Relaxed structures: Rb2ScAgF6

In Rb2ScAgF6, a fraction x of the Rb atoms was replaced by Cs. Every composition used one cell of 10 atoms with 2 of these sites, and the atoms and the lattice relaxed.

Rb2ScAgF6 (R-3), relaxed in PBEsol (VASP):
{"group": "R-3", "cell": {"a": 6.249, "c": 14.955}, "sites": [["Ag", "3a", 0, 0, 0], ["F", "18f", 0.0328, 0.4733, 0.2441], ["Rb", "6c", 0, 0, 0.2498], ["Sc", "3b", 0, 0, 0.5]]}

Rb2ScAgF6 (R-3), relaxed in LDA (GPAW):
{"group": "R-3", "cell": {"a": 6.138, "c": 14.334}, "sites": [["Ag", "3a", 0, 0, 0], ["F", "18f", 0.0335, 0.4658, 0.2458], ["Rb", "6c", 0, 0, 0.2481], ["Sc", "3b", 0, 0, 0.5]]}

Rb2ScAgF6 (R-3), relaxed in BEEF-vdW (VASP):
{"group": "R-3", "cell": {"a": 6.446, "c": 15.625}, "sites": [["Ag", "3a", 0, 0, 0], ["F", "18f", 0.0357, 0.4837, 0.2422], ["Rb", "6c", 0, 0, 0.2501], ["Sc", "3b", 0, 0, 0.5]]}

Rb2ScAgF6 (R-3), relaxed in r2SCANh (VASP):
{"group": "R-3", "cell": {"a": 6.27, "c": 15.002}, "sites": [["Ag", "3a", 0, 0, 0], ["F", "18f", 0.033, 0.4764, 0.2439], ["Rb", "6c", 0, 0, 0.2497], ["Sc", "3b", 0, 0, 0.5]]}

Rb2ScAgF6 (R-3), relaxed in HSE06 (VASP):
{"group": "R-3", "cell": {"a": 6.329, "c": 15.239}, "sites": [["Ag", "3a", 0, 0, 0], ["F", "18f", 0.0354, 0.4753, 0.243], ["Rb", "6c", 0, 0, 0.2504], ["Sc", "3b", 0, 0, 0.5]]}

CsRbScAgF6 (R3), relaxed in LDA (GPAW):
{"group": "R3", "cell": {"a": 6.124, "c": 14.889}, "sites": [["Ag", "3a", 0, 0, 0.0005], ["Cs", "3a", 0, 0, 0.2494], ["F", "9b", 0.0287, 0.5016, 0.2435], ["F", "9b", 0.1533, 0.7904, 0.0898], ["Rb", "3a", 0, 0, 0.7499], ["Sc", "3a", 0, 0, 0.5]]}

CsRbScAgF6 (R3), relaxed in HSE06 (VASP):
{"group": "R3", "cell": {"a": 6.36, "c": 15.578}, "sites": [["Ag", "3a", 0, 0, 0], ["Cs", "3a", 0, 0, 0.25], ["F", "9b", 0.0332, 0.5112, 0.2417], ["F", "9b", 0.1741, 0.8075, 0.0916], ["Rb", "3a", 0, 0, 0.75], ["Sc", "3a", 0, 0, 0.5]]}

Cs2ScAgF6 (Fm-3m), relaxed in PBEsol (VASP):
{"group": "Fm-3m", "cell": {"a": 8.918}, "sites": [["Ag", "4a", 0, 0, 0], ["Cs", "8c", 0.25, 0.25, 0.25], ["F", "24e", 0, 0, 0.2733], ["Sc", "4b", 0, 0, 0.5]]}

Cs2ScAgF6 (Fm-3m), relaxed in BEEF-vdW (VASP):
{"group": "Fm-3m", "cell": {"a": 9.285}, "sites": [["Ag", "4a", 0, 0, 0], ["Cs", "8c", 0.25, 0.25, 0.25], ["F", "24e", 0, 0, 0.2781], ["Sc", "4b", 0, 0, 0.5]]}
